Relaxed structures: TaC

One point defect at a time was put into TaC: C vacancy (site 1 of 5); Ta vacancy (site 1 of 5); Ta interstitial. The perfect cell has 30 atoms. Its lattice was held, and the atoms relaxed.

A neutral C vacancy (site 1 of 5) in TaC (P3m1), 30-atom cell, relaxed in PBE (VASP):
{"group": "P31m", "cell": {"a": 5.992, "c": 13.583}, "sites": [["C", "1a", 0, 0, 0.4466], ["C", "2b", "1/3", "2/3", 0.0432], ["C", "2b", "1/3", "2/3", 0.4444], ["C", "3c", 0, 0.3278, 0.8565], ["C", "3c", 0, 0.3364, 0.2381], ["C", "3c", 0, 0.6658, 0.6519], ["Ta", "1a", 0, 0, 0.2039], ["Ta", "1a", 0, 0, 0.6032], ["Ta", "2b", "1/3", "2/3", 0.1944], ["Ta", "2b", "1/3", "2/3", 0.6016], ["Ta", "3c", 0, 0.3094, 0.0114], ["Ta", "3c", 0, 0.3316, 0.3942], ["Ta", "3c", 0, 0.6623, 0.8077]]}

A neutral Ta vacancy (site 1 of 5) in TaC (P3m1), 30-atom cell, relaxed in PBE (VASP):
{"group": "P31m", "cell": {"a": 5.992, "c": 13.583}, "sites": [["C", "1a", 0, 0, 0.054], ["C", "1a", 0, 0, 0.4214], ["C", "2b", "1/3", "2/3", 0.0467], ["C", "2b", "1/3", "2/3", 0.4487], ["C", "3c", 0, 0.3281, 0.8523], ["C", "3c", 0, 0.3409, 0.2456], ["C", "3c", 0, 0.6414, 0.6537], ["Ta", "1a", 0, 0, 0.2076], ["Ta", "2b", "1/3", "2/3", 0.1986], ["Ta", "2b", "1/3", "2/3", 0.6061], ["Ta", "3c", 0, 0.3306, 0.005], ["Ta", "3c", 0, 0.3376, 0.3973], ["Ta", "3c", 0, 0.6619, 0.8012]]}

A neutral Ta interstitial in TaC (P3m1), 30-atom cell, relaxed in PBE (VASP):
{"group": "P31m", "cell": {"a": 5.992, "c": 13.583}, "sites": [["C", "1a", 0, 0, 0.6543], ["C", "2b", "1/3", "2/3", 0.6446], ["C", "3c", 0, 0.267, 0.4523], ["C", "3c", 0, 0.3478, 0.042], ["C", "3c", 0, 0.6616, 0.8467], ["C", "3c", 0, 0.6847, 0.2537], ["Ta", "1a", 0, 0, 0.3281], ["Ta", "1a", 0, 0, 0.8059], ["Ta", "2b", "1/3", "2/3", 0.7974], ["Ta", "3c", 0, 0.3245, 0.6031], ["Ta", "3c", 0, 0.3648, 0.1928], ["Ta", "3c", 0, 0.5999, 0.4107], ["Ta", "3c", 0, 0.6825, 0.9988]]}
